Crystal record: Bi2TaOsO8 (I-4)

This crystal was derived from Sb2TaReO8 (I-4; itself made from WBiO4 by substitution) by replacing Re by Os, then replacing Sb by Bi.

The geometry is from PBE (VASP, 520 eV cutoff) under symmetry constraints. Values from the machine-learned potential SevenNet-0 follow a separate relaxation.

Computing times, on virtual CPUs of a shared server
Method | k-points | One run
PBE (VASP) | 8×8×8 | 2.9 min on 16 CPUs
SevenNet-0 | n/a | under 1 s on 1 CPU
One run is the wall time to compute the 12-atom cell from scratch, at fixed geometry with those k-points, plus any analysis of its bands, orbitals and charges, which differs between methods.

A machine-learned potential finds that this structure, once disturbed, distorts and gains at least 72 meV per atom. The density of states is a broadened average over interpolated bands, and can be 20% or more from the value at the Fermi level itself. PBE often misses the gap of magnetic compounds like this one. The spins were started parallel, and another order may lie lower.

Property | Method and value
Formation energy (eV/atom) | PBE gives −1.520, SevenNet-0 gives −1.633
Spin moment per atom (μB) | PBE gives 0.08
Volume per atom (Å³) | PBE gives 13.91, SevenNet-0 gives 13.85
Density of states within 0.4 eV of E_F (states/eV per atom) | PBE gives 0.24

It has no band gap in PBE, and the states at the Fermi level are mainly Os d and O p.

At 0 K, SevenNet-0 finds it unstable, with imaginary vibration at the zone centre (down to 99i cm⁻¹).

The crystal is tetragonal (I-4). Its primitive cell in extended XYZ format, in Å:
12
Lattice="-2.6821 2.6821 5.7989 2.6821 -2.6821 5.7989 2.6821 2.6821 -5.7989" pbc="T T T"
O 1.353 0.879 0.983
O 1.329 1.803 6.782
O 0.879 4.011 -0.983
O 1.803 -1.329 4.816
O 0.918 1.373 3.873
O 1.765 1.309 -1.926
O 1.373 -0.918 7.725
O 1.309 3.6 1.926
Bi 2.682 0 2.899
Bi 0 0 5.799
Ta 0 0 0
Os 0 2.682 2.899